Computed properties of Zr3Te2Se (C2/m)

This crystal was derived from TiTe (P4/nmm) by replacing 33.3% of the Te by Se in an ordered pattern, then replacing Ti by Zr.

How was it computed?
r2SCAN+D3(BJ): meta-GGA DFT (VASP), gave the structure
rev-vdW-DF2: plane-wave DFT (VASP), relaxed for itself
BEEF-vdW: plane-wave DFT (VASP), relaxed for itself

Computing times, on virtual CPUs of a shared Intel Xeon server
Method | k-points | One run
r2SCAN+D3(BJ) (VASP) | 7×5×7 | 3.8 min on 8 CPUs
rev-vdW-DF2 (VASP) | 7×5×7 | 2.4 min on 8 CPUs
BEEF-vdW (VASP) | 7×5×7 | 3 min on 8 CPUs
One run is the wall time to compute the 12-atom cell from scratch, at fixed geometry with those k-points, plus any analysis of its bands, orbitals and charges, which differs between methods.

BEEF-vdW is a GGA with nonlocal correlation for dispersion forces, fitted with surface chemistry in mind. The density of states is a broadened average over interpolated bands, and can be 20% or more from the value at the Fermi level itself.

Where are the atoms?
{"space_group": "C2/m (No. 12)", "abc_angstrom": [15.823, 5.268, 6.837], "angles": [90, 90.25, 90], "sites": [["Zr", "4i", 0.0855, 0, 0.8647], ["Zr", "4i", 0.5783, 0, 0.1384], ["Zr", "4i", 0.2512, 0, 0.1344], ["Te", "4i", 0.0825, 0, 0.3176], ["Se", "4i", 0.4155, 0, 0.2707], ["Te", "4i", 0.2528, 0, 0.6871]]}

What does the calculation predict?
Formation energy (eV/atom): r2SCAN+D3(BJ) gives −1.152, rev-vdW-DF2 gives −1.009, BEEF-vdW gives −0.951
Volume per atom (Å³): r2SCAN+D3(BJ) gives 23.75, rev-vdW-DF2 gives 23.53, BEEF-vdW gives 25.50
Density of states within 0.4 eV of E_F (states/eV per atom): r2SCAN+D3(BJ) gives 0.53, rev-vdW-DF2 gives 0.57, BEEF-vdW gives 0.63

It has no band gap in r2SCAN+D3(BJ), and the states at the Fermi level are mainly Zr d.